Crystal record: ZrMo5N6 (C2/m)

The starting structure is that of MoN (P6_3/mmc), with 1/6 of the Mo replaced by Zr in one ordered arrangement.

How was it computed?
Structure relaxed by PBEsol in the program VASP. Relaxed separately: the machine-learned potential PET-OMAD-S.

Computing times, on virtual CPUs of a shared server
Method | k-points | One run
PBEsol (VASP) | 10×5×10 | 3 min on 4 CPUs
SCAN (VASP) | 10×5×10 | 3.6 min on 8 CPUs
PET-OMAD-S | n/a | under 1 s on 1 CPU
One run is the wall time to compute the 12-atom cell from scratch, at fixed geometry with those k-points, plus any analysis of its bands, orbitals and charges, which differs between methods.

A machine-learned potential finds that this structure, once disturbed, distorts and gains at least 8 meV per atom. The density of states is a broadened average over interpolated bands, and can be 20% or more from the value at the Fermi level itself.

Where are the atoms?
The crystal is monoclinic, C2/m (No. 12), with a = 14.866 Å, b = 2.878 Å, c = 5.691 Å, β = 90.1°. Its sites are N 4i (0.7211, 0, 0.252), 4i (0.3858, 0, 0.254), 4i (0.0579, 0, 0.258); Zr 2b (0, 1/2, 0); Mo 4i (0.1724, 0, 0.000), 4i (0.1676, 0, 0.500), 2d (0, 1/2, 1/2).

What does the calculation predict?
Property | Method and value
Formation energy (eV/atom) | PBEsol gives −0.791, PET-OMAD-S gives −0.763
Volume per atom (Å³) | PBEsol gives 10.15, PET-OMAD-S gives 10.14
Bulk modulus (GPa) | PET-OMAD-S gives 322
Density of states within 0.4 eV of E_F (states/eV per atom) | PBEsol gives 0.39

It has no band gap in PBEsol, and the states at the Fermi level are mainly Mo d.

What is known of its stability?
At 0 K, PET-OMAD-S finds it unstable, with imaginary vibration in a supercell of 24 atoms (down to 187i cm⁻¹).